Relaxed structures: Pt5Pd3

The amount of In in Pt5Pd3 was varied, by putting it in place of one Pd atom (next to 6 Pd and 6 Pt) in cells of 32 and 16 atoms. In each cell the atoms and the lattice relaxed.

Pt5Pd3 (P2/m), relaxed in LDA (VASP):
{"group": "P2/m", "cell": {"a": 5.492, "b": 2.739, "c": 7.748, "beta": 90.04}, "sites": [["Pd", "1f", 0, 0.5, 0.5], ["Pd", "2m", 0.2492, 0, 0.7489], ["Pt", "1b", 0, 0.5, 0], ["Pt", "1e", 0.5, 0.5, 0], ["Pt", "1h", 0.5, 0.5, 0.5], ["Pt", "2m", 0.2506, 0, 0.2509]]}

In substituting for Pd (next to 6 Pd and 6 Pt) in Pt5Pd3 (P2/m), 8.33% In, relaxed in LDA (VASP):
{"group": "C2/m", "cell": {"a": 11.018, "b": 10.964, "c": 9.517, "beta": 125.08}, "sites": [["In", "2c", 0, 0, 0.5], ["Pd", "2d", 0, 0.5, 0.5], ["Pd", "4h", 0, 0.2499, 0.5], ["Pd", "8j", 0.0001, 0.3747, 0.2513], ["Pd", "8j", 0.0004, 0.125, 0.75], ["Pt", "2a", 0, 0, 0], ["Pt", "2b", 0, 0.5, 0], ["Pt", "4e", 0.25, 0.25, 0], ["Pt", "4f", 0.25, 0.25, 0.5], ["Pt", "4g", 0, 0.2491, 0], ["Pt", "4i", 0.2484, 0.5, 0.4995], ["Pt", "4i", 0.2489, 0.5, 0.9979], ["Pt", "8j", 0.2475, 0.3741, 0.2481], ["Pt", "8j", 0.2497, 0.375, 0.7485]]}

In substituting for Pd (next to 6 Pd and 6 Pt) in Pt5Pd3 (P2/m), 16.7% In, relaxed in LDA (VASP):
{"group": "C2/m", "cell": {"a": 15.702, "b": 5.476, "c": 5.517, "beta": 90.54}, "sites": [["In", "2b", 0, 0.5, 0], ["Pd", "2a", 0, 0, 0], ["Pd", "8j", 0.1249, 0.2489, 0.2486], ["Pt", "2c", 0, 0, 0.5], ["Pt", "2d", 0, 0.5, 0.5], ["Pt", "4i", 0.2483, 0.5, 0.5006], ["Pt", "4i", 0.2499, 0.5, 0.9999], ["Pt", "8j", 0.1258, 0.2478, 0.7468]]}
